Relaxed structures: Ag2GaSn

In Ag2GaSn, every Ga atom was replaced by Al, Si or Ge. Each began in the structure of Ag2GaSn, and the atoms and the lattice relaxed within its symmetry.

Ag2GaSn (P4/mmm), relaxed in PBEsol (our DFT code):
{"group": "P4/mmm", "cell": {"a": 4.226, "c": 4.213}, "sites": [["Ag", "2e", 0, 0.5, 0.5], ["Ga", "1a", 0, 0, 0], ["Sn", "1c", 0.5, 0.5, 0]]}

Ag2GaSn (P4/mmm), relaxed in LDA (VASP):
{"group": "P4/mmm", "cell": {"a": 4.179, "c": 4.165}, "sites": [["Ag", "2e", 0, 0.5, 0.5], ["Ga", "1a", 0, 0, 0], ["Sn", "1c", 0.5, 0.5, 0]]}

Ag2GaSn (P4/mmm), relaxed in r2SCAN+SOC (our DFT code):
{"group": "P4/mmm", "cell": {"a": 4.246, "c": 4.299}, "sites": [["Ag", "2e", 0, 0.5, 0.5], ["Ga", "1a", 0, 0, 0], ["Sn", "1c", 0.5, 0.5, 0]]}

Ag2GaSn (P4/mmm), relaxed in SCAN+rVV10 (VASP):
{"group": "P4/mmm", "cell": {"a": 4.207, "c": 4.289}, "sites": [["Ag", "2e", 0, 0.5, 0.5], ["Ga", "1a", 0, 0, 0], ["Sn", "1c", 0.5, 0.5, 0]]}

Ag2AlSn (P4/mmm), relaxed in PBEsol (our DFT code):
{"group": "P4/mmm", "cell": {"a": 4.172, "c": 4.264}, "sites": [["Ag", "2e", 0, 0.5, 0.5], ["Al", "1a", 0, 0, 0], ["Sn", "1c", 0.5, 0.5, 0]]}

Ag2AlSn (P4/mmm), relaxed in LDA (VASP):
{"group": "P4/mmm", "cell": {"a": 4.131, "c": 4.22}, "sites": [["Ag", "2e", 0, 0.5, 0.5], ["Al", "1a", 0, 0, 0], ["Sn", "1c", 0.5, 0.5, 0]]}

Ag2AlSn (P4/mmm), relaxed in r2SCAN+SOC (our DFT code):
{"group": "P4/mmm", "cell": {"a": 4.177, "c": 4.36}, "sites": [["Ag", "2e", 0, 0.5, 0.5], ["Al", "1a", 0, 0, 0], ["Sn", "1c", 0.5, 0.5, 0]]}

Ag2AlSn (P4/mmm), relaxed in SCAN+rVV10 (VASP):
{"group": "P4/mmm", "cell": {"a": 4.151, "c": 4.313}, "sites": [["Ag", "2e", 0, 0.5, 0.5], ["Al", "1a", 0, 0, 0], ["Sn", "1c", 0.5, 0.5, 0]]}

Ag2SiSn (P4/mmm), unstable to distortion according to a learned potential, relaxed in r2SCAN (our DFT code):
{"group": "P4/mmm", "cell": {"a": 4.194, "c": 4.354}, "sites": [["Ag", "2e", 0, 0.5, 0.5], ["Si", "1a", 0, 0, 0], ["Sn", "1c", 0.5, 0.5, 0]]}

Ag2SiSn (P4/mmm), unstable to distortion according to a learned potential, relaxed in PBEsol (our DFT code):
{"group": "P4/mmm", "cell": {"a": 4.188, "c": 4.223}, "sites": [["Ag", "2e", 0, 0.5, 0.5], ["Si", "1a", 0, 0, 0], ["Sn", "1c", 0.5, 0.5, 0]]}

Ag2SiSn (P4/mmm), unstable to distortion according to a learned potential, relaxed in LDA (VASP):
{"group": "P4/mmm", "cell": {"a": 4.153, "c": 4.18}, "sites": [["Ag", "2e", 0, 0.5, 0.5], ["Si", "1a", 0, 0, 0], ["Sn", "1c", 0.5, 0.5, 0]]}

Ag2SiSn (P4/mmm), unstable to distortion according to a learned potential, relaxed in r2SCAN+SOC (our DFT code):
{"group": "P4/mmm", "cell": {"a": 4.193, "c": 4.35}, "sites": [["Ag", "2e", 0, 0.5, 0.5], ["Si", "1a", 0, 0, 0], ["Sn", "1c", 0.5, 0.5, 0]]}

Ag2SiSn (P4/mmm), unstable to distortion according to a learned potential, relaxed in SCAN+rVV10 (VASP):
{"group": "P4/mmm", "cell": {"a": 4.167, "c": 4.312}, "sites": [["Ag", "2e", 0, 0.5, 0.5], ["Si", "1a", 0, 0, 0], ["Sn", "1c", 0.5, 0.5, 0]]}

Ag2GeSn (P4/mmm), relaxed in PBEsol (our DFT code):
{"group": "P4/mmm", "cell": {"a": 4.28, "c": 4.183}, "sites": [["Ag", "2e", 0, 0.5, 0.5], ["Ge", "1a", 0, 0, 0], ["Sn", "1c", 0.5, 0.5, 0]]}

Ag2GeSn (P4/mmm), relaxed in LDA (VASP):
{"group": "P4/mmm", "cell": {"a": 4.238, "c": 4.136}, "sites": [["Ag", "2e", 0, 0.5, 0.5], ["Ge", "1a", 0, 0, 0], ["Sn", "1c", 0.5, 0.5, 0]]}

Ag2GeSn (P4/mmm), relaxed in r2SCAN+SOC (our DFT code):
{"group": "P4/mmm", "cell": {"a": 4.288, "c": 4.299}, "sites": [["Ag", "2e", 0, 0.5, 0.5], ["Ge", "1a", 0, 0, 0], ["Sn", "1c", 0.5, 0.5, 0]]}

Ag2GeSn (P4/mmm), relaxed in SCAN+rVV10 (VASP):
{"group": "P4/mmm", "cell": {"a": 4.249, "c": 4.277}, "sites": [["Ag", "2e", 0, 0.5, 0.5], ["Ge", "1a", 0, 0, 0], ["Sn", "1c", 0.5, 0.5, 0]]}

Ag2SiSn (P4/mmm), held on the lattice of Ag2GaSn, relaxed in r2SCAN (our DFT code):
{"group": "P4/mmm", "cell": {"a": 4.247, "c": 4.301}, "sites": [["Ag", "2e", 0, 0.5, 0.5], ["Si", "1a", 0, 0, 0], ["Sn", "1c", 0.5, 0.5, 0]]}

Ag2SiSn (P4/mmm), held on the lattice of Ag2GaSn, relaxed in PBEsol (our DFT code):
{"group": "P4/mmm", "cell": {"a": 4.226, "c": 4.213}, "sites": [["Ag", "2e", 0, 0.5, 0.5], ["Si", "1a", 0, 0, 0], ["Sn", "1c", 0.5, 0.5, 0]]}

Ag2SiSn (P4/mmm), held on the lattice of Ag2GaSn, relaxed in LDA (VASP):
{"group": "P4/mmm", "cell": {"a": 4.179, "c": 4.165}, "sites": [["Ag", "2e", 0, 0.5, 0.5], ["Si", "1a", 0, 0, 0], ["Sn", "1c", 0.5, 0.5, 0]]}

Ag2SiSn (P4/mmm), held on the lattice of Ag2GaSn, relaxed in r2SCAN+SOC (our DFT code):
{"group": "P4/mmm", "cell": {"a": 4.246, "c": 4.299}, "sites": [["Ag", "2e", 0, 0.5, 0.5], ["Si", "1a", 0, 0, 0], ["Sn", "1c", 0.5, 0.5, 0]]}

Ag2SiSn (P4/mmm), held on the lattice of Ag2GaSn, relaxed in SCAN+rVV10 (VASP):
{"group": "P4/mmm", "cell": {"a": 4.207, "c": 4.289}, "sites": [["Ag", "2e", 0, 0.5, 0.5], ["Si", "1a", 0, 0, 0], ["Sn", "1c", 0.5, 0.5, 0]]}
